Sb4S5 (P21)

This crystal was derived from P4S5 (P21) by replacing P by Sb.

Method
r2SCAN+D3(BJ): meta-GGA DFT (our DFT code), gave the structure
HSE06+D3(BJ): hybrid DFT (VASP), at the r2SCAN+D3(BJ) geometry
rVV10: plane-wave DFT (our DFT code), relaxed for itself

Computing times, on virtual CPUs of a shared AMD EPYC server
Method | k-points | One run
r2SCAN+D3(BJ) (our DFT code) | 3×2×3 | 88 s on 1 CPU
rVV10 (our DFT code) | 3×2×3 | 53 s on 1 CPU
r2SCAN+D3(BJ)-ATM (our DFT code) | 3×2×3 | 54 s on 1 CPU
TASK (VASP) | 3×2×3 | not given
DD-RSH-CAM (VASP) | 2×1×2 | not given
HSE06+D3(BJ) (VASP) | 2×1×2 | not given
One run is the wall time to compute the 18-atom cell from scratch, at fixed geometry with those k-points, plus any analysis of its bands, orbitals and charges, which differs between methods. One run of DD-RSH-CAM (VASP) leaves out the run for its permittivity.

An atom moved by 1.4 Å as the cell relaxed, so its bonds may not be those that it was built with. Spin-orbit coupling is left out of the properties listed below, though the crystal holds Sb. The formation energy's elemental references include the S8 molecule.

Properties
Property | Method and value
Band gap (eV) | r2SCAN+D3(BJ) gives 1.63, HSE06+D3(BJ) gives 2.05, rVV10 gives 1.19
Formation energy (eV/atom) | r2SCAN+D3(BJ) gives −0.251, rVV10 gives −0.246
Volume per atom (Å³) | r2SCAN+D3(BJ) gives 29.26, rVV10 gives 29.15
Bulk modulus (GPa) | rVV10 gives 15

In r2SCAN+D3(BJ) the valence edge is mainly Sb p and S p; the conduction edge is mainly Sb p and S p. The machine-learned potential PET-OMAD-S+D3(BJ) disagrees on the volume per atom, giving 24.23 Å³.

Stability
At 0 K, r2SCAN+D3(BJ) finds no imaginary vibration at the zone centre.

Structure
The crystal is monoclinic, P21 (No. 4), with a = 6.880 Å, b = 11.944 Å, c = 7.085 Å, β = 115.2°. Its sites are Sb 2a (0.069, 0.5145, 0.477), 2a (0.208, 0.3277, 0.069), 2a (0.808, 0.2496, 0.086), 2a (0.194, 0.0266, 0.122); S 2a (0.112, 0.8344, 0.574), 2a (0.218, 0.1108, 0.817), 2a (0.315, 0.4844, 0.316), 2a (0.408, 0.1814, 0.336), 2a (0.445, 0.8716, 0.185).